Relaxed structures: MgCd2ZnO4

One point defect at a time was put into MgCd2ZnO4: Cd-on-Mg antisite; Zn vacancy. The perfect cell has 32 atoms. Its lattice was held, and the atoms relaxed.

MgCd2ZnO4 (P2/m), relaxed in r2SCAN:
{"group": "P2/m", "cell": {"a": 5.451, "b": 3.147, "c": 5.553, "beta": 109.2}, "sites": [["Cd", "1a", 0, 0, 0], ["Cd", "1e", 0.5, 0.5, 0], ["Mg", "1g", 0.5, 0, 0.5], ["O", "2m", 0.242, 0, 0.7205], ["O", "2n", 0.2628, 0.5, 0.2788], ["Zn", "1f", 0, 0.5, 0.5]]}

A neutral Cd-on-Mg antisite in MgCd2ZnO4 (P2/m), 32-atom cell, relaxed in r2SCAN:
{"group": "C2/m", "cell": {"a": 10.902, "b": 12.588, "c": 6.374, "beta": 124.65}, "sites": [["Cd", "2a", 0, 0, 0], ["Cd", "2b", 0, 0.5, 0], ["Cd", "2c", 0, 0, 0.5], ["Cd", "4g", 0, 0.2563, 0], ["Cd", "8j", 0.2499, 0.1257, 0.002], ["Mg", "2d", 0, 0.5, 0.5], ["Mg", "4h", 0, 0.2517, 0.5], ["O", "4i", 0.2413, 0.5, 0.7239], ["O", "4i", 0.2475, 0.5, 0.2693], ["O", "8j", 0.0078, 0.3759, 0.2829], ["O", "8j", 0.0097, 0.1328, 0.267], ["O", "8j", 0.2369, 0.248, 0.7191], ["Zn", "8j", 0.2481, 0.3734, 0.5017]]}

A neutral Cd-on-Mg antisite in MgCd2ZnO4 (P2/m), 32-atom cell, relaxed in PBEsol:
{"group": "C2/m", "cell": {"a": 10.884, "b": 12.577, "c": 6.363, "beta": 124.65}, "sites": [["Cd", "2a", 0, 0, 0], ["Cd", "2b", 0, 0.5, 0], ["Cd", "2c", 0, 0, 0.5], ["Cd", "4g", 0, 0.2564, 0], ["Cd", "8j", 0.2498, 0.1257, 0.0019], ["Mg", "2d", 0, 0.5, 0.5], ["Mg", "4h", 0, 0.2513, 0.5], ["O", "4i", 0.2414, 0.5, 0.7238], ["O", "4i", 0.2475, 0.5, 0.2701], ["O", "8j", 0.008, 0.3759, 0.2829], ["O", "8j", 0.01, 0.1326, 0.2671], ["O", "8j", 0.2372, 0.2479, 0.7191], ["Zn", "8j", 0.2482, 0.3734, 0.5018]]}

A neutral Zn vacancy in MgCd2ZnO4 (P2/m), 32-atom cell, relaxed in r2SCAN:
{"group": "C2/m", "cell": {"a": 10.902, "b": 12.588, "c": 6.374, "beta": 124.65}, "sites": [["Cd", "2a", 0, 0, 0], ["Cd", "2b", 0, 0.5, 0], ["Cd", "4g", 0, 0.2585, 0], ["Cd", "8j", 0.2404, 0.1228, 0.9851], ["Mg", "8j", 0.2451, 0.1241, 0.4951], ["O", "4i", 0.2371, 0.5, 0.2629], ["O", "4i", 0.2442, 0.5, 0.7251], ["O", "8j", 0.0087, 0.3762, 0.2852], ["O", "8j", 0.0132, 0.137, 0.2612], ["O", "8j", 0.2371, 0.2484, 0.718], ["Zn", "2d", 0, 0.5, 0.5], ["Zn", "4h", 0, 0.2461, 0.5]]}

A neutral Zn vacancy in MgCd2ZnO4 (P2/m), 32-atom cell, relaxed in PBEsol:
{"group": "C2/m", "cell": {"a": 10.884, "b": 12.577, "c": 6.363, "beta": 124.65}, "sites": [["Cd", "2a", 0, 0, 0], ["Cd", "2b", 0, 0.5, 0], ["Cd", "4g", 0, 0.2586, 0], ["Cd", "8j", 0.2407, 0.1229, 0.9857], ["Mg", "8j", 0.2454, 0.1242, 0.4953], ["O", "4i", 0.2367, 0.5, 0.2617], ["O", "4i", 0.2438, 0.5, 0.7245], ["O", "8j", 0.0085, 0.3759, 0.2858], ["O", "8j", 0.0126, 0.1371, 0.2601], ["O", "8j", 0.2366, 0.2484, 0.7176], ["Zn", "2d", 0, 0.5, 0.5], ["Zn", "4h", 0, 0.2461, 0.5]]}
